Relaxed structures: Ir

One point defect at a time was put into pure Ir: Ir vacancy; O interstitial; N interstitial. The perfect cell has 27 atoms. Its lattice was held, and the atoms relaxed.

A neutral O interstitial in Ir (Fm-3m), 27-atom cell, relaxed in PBEsol (Quantum ESPRESSO):
{"group": "F-43m", "cell": {"a": 11.494}, "sites": [["Ir", "4a", 0, 0, 0], ["Ir", "16e", 0.1549, 0.1549, 0.6549], ["Ir", "16e", 0.167, 0.167, 0.333], ["Ir", "24f", 0, 0, 0.3324], ["Ir", "48h", 0.0001, 0.1669, 0.8331], ["O", "4d", 0.25, 0.25, 0.75]]}

A neutral N interstitial in Ir (Fm-3m), 27-atom cell, relaxed in PBEsol (Quantum ESPRESSO):
{"group": "F-43m", "cell": {"a": 11.494}, "sites": [["Ir", "4b", 0, 0, 0.5], ["Ir", "16e", 0.1564, 0.1564, 0.8436], ["Ir", "16e", 0.1667, 0.1667, 0.1667], ["Ir", "24f", 0, 0, 0.1682], ["Ir", "48h", 0.0005, 0.1666, 0.3334], ["N", "4d", 0.25, 0.25, 0.75]]}
